Crystal record: Sc2TiP3 (P-3m1)

Sc2TiP3 was modelled from Sc2HfN3 (P-3m1) by replacing Hf by Ti, then replacing N by P.

How was it computed?
VASP relaxed the cell in r2SCAN, with PBE PAW potentials (P, Sc_sv, Ti_sv), a 520 eV cutoff, Gaussian smearing of 0.1 eV. That geometry also served for RPA@r2SCAN (VASP). A copy was also relaxed with PBEsol (VASP).

Computing times, on virtual CPUs of a shared AMD EPYC server
Method | k-points | One run
r2SCAN (VASP) | 12×12×4 | 3.8 min on 1 CPU
PBEsol (VASP) | 12×12×4 | 80 s on 1 CPU
TM (VASP) | 12×12×4 | 4.8 min on 1 CPU
RPA@r2SCAN (VASP) | n/a | 67 min on 16 CPUs
One run is the wall time to compute the 6-atom cell from scratch, at fixed geometry with those k-points, plus any analysis of its bands, orbitals and charges, which differs between methods. The RPA's time for a cell covers about twenty starts of its program, on the primitive cell and several k-meshes, which count as one run.

The formation energy's elemental references include orthorhombic P. The RPA's numerical error is about 5 meV per atom in a crystal with a clear gap and 15 in one without, or at times three times that, so it doesn't resolve smaller differences. The density of states is a broadened average over interpolated bands, and can be 20% or more from the value at the Fermi level itself.

Where are the atoms?
The crystal is trigonal (P-3m1). Its primitive cell in JSON:
{"lattice_angstrom": [[3.6691, 0.0, 0.0], [-1.8346, 3.1776, 0.0], [0.0, 0.0, 9.0482]], "species": ["P", "P", "P", "Sc", "Sc", "Ti"], "fractional": [[0.0, 0.0, 0.5], [0.3333, 0.6667, 0.8459], [0.6667, 0.3333, 0.1541], [0.3333, 0.6667, 0.328], [0.6667, 0.3333, 0.672], [0.0, 0.0, 0.0]]}

What is known of its stability?
At 0 K, the machine-learned potential MACE-MPA-0 finds no imaginary vibration in a supercell of 24 atoms.

What does the calculation predict?
Formation energy (eV/atom): r2SCAN gives −1.535, PBEsol gives −1.423, RPA@r2SCAN gives −1.457
Volume per atom (Å³): r2SCAN gives 17.58, PBEsol gives 16.95
Density of states at E_F (states/eV per atom): r2SCAN gives 0.36, PBEsol gives 0.36

It has no band gap in r2SCAN, and the states at the Fermi level are mainly Ti d and Sc d.